Relaxed structures: V3Si

In V3Si, every V atom was replaced by Nb, Mo or Ta. Each began in the structure of V3Si, and the atoms and the lattice relaxed within its symmetry.

Nb3Si (Pm-3n), relaxed in PBEsol (VASP):
{"group": "Pm-3n", "cell": {"a": 5.059}, "sites": [["Nb", "6c", 0, 0.5, 0.25], ["Si", "2a", 0, 0, 0]]}

Ta3Si (Pm-3n), relaxed in PBEsol (VASP):
{"group": "Pm-3n", "cell": {"a": 5.074}, "sites": [["Si", "2a", 0, 0, 0], ["Ta", "6c", 0, 0.5, 0.25]]}

Mo3Si (Pm-3n), held on the lattice of V3Si, relaxed in PBEsol (VASP):
{"group": "Pm-3n", "cell": {"a": 4.651}, "sites": [["Mo", "6c", 0, 0.5, 0.25], ["Si", "2a", 0, 0, 0]]}

Mo3Si (Pm-3n), held on the lattice of V3Si, relaxed in PBE (GPAW):
{"group": "Pm-3n", "cell": {"a": 4.713}, "sites": [["Mo", "6c", 0, 0.5, 0.25], ["Si", "2a", 0, 0, 0]]}
